Computed properties of W5SnSi9 (Fmm2)

This crystal was modelled from W5GeSi9 (Fmm2; itself made from WSi2 by substitution) by replacing Ge by Sn.

Method
The geometry is from PBE (VASP, 500 eV cutoff) under symmetry constraints. Values from the machine-learned potential PET-OMat-S follow a separate relaxation.

Computing times, on virtual CPUs of a shared server
Method | k-points | One run
PBE (VASP) | 7×7×7 | 2.9 min on 6 CPUs
PET-OMat-S | n/a | under 1 s on 1 CPU
One run is the wall time to compute the 15-atom cell from scratch, at fixed geometry with those k-points, plus any analysis of its bands, orbitals and charges, which differs between methods.

The density of states is a broadened average over interpolated bands, and can be 20% or more from the value at the Fermi level itself.

Structure
Orthorhombic, Fmm2 (No. 42), with a = 4.637 Å, b = 23.130 Å, c = 8.014 Å
Si 8c (0, 0.2991, 0.367), 8c (0, 0.2993, 0.037), 8c (0, 0.1046, 0.362), 8c (0, 0.1010, 0.036), 4a (0, 0, 0.860)
Sn 4a (0, 0, 0.528)
W 8c (0, 0.2010, 0.200), 8c (0, 0.3962, 0.206), 4a (0, 0, 0.197)

Stability
At 0 K, PET-OMat-S finds no imaginary vibration in a supercell of 60 atoms.

Properties
Method | Formation energy (eV/atom) | Volume per atom (Å³) | Bulk modulus (GPa) | Density of states within 0.4 eV of E_F (states/eV per atom)
PBE | −0.182 | 14.33 | n/a | 0.15
PET-OMat-S | −0.176 | 14.32 | 203 | n/a

It has no band gap in PBE, and the states at the Fermi level are mainly W d.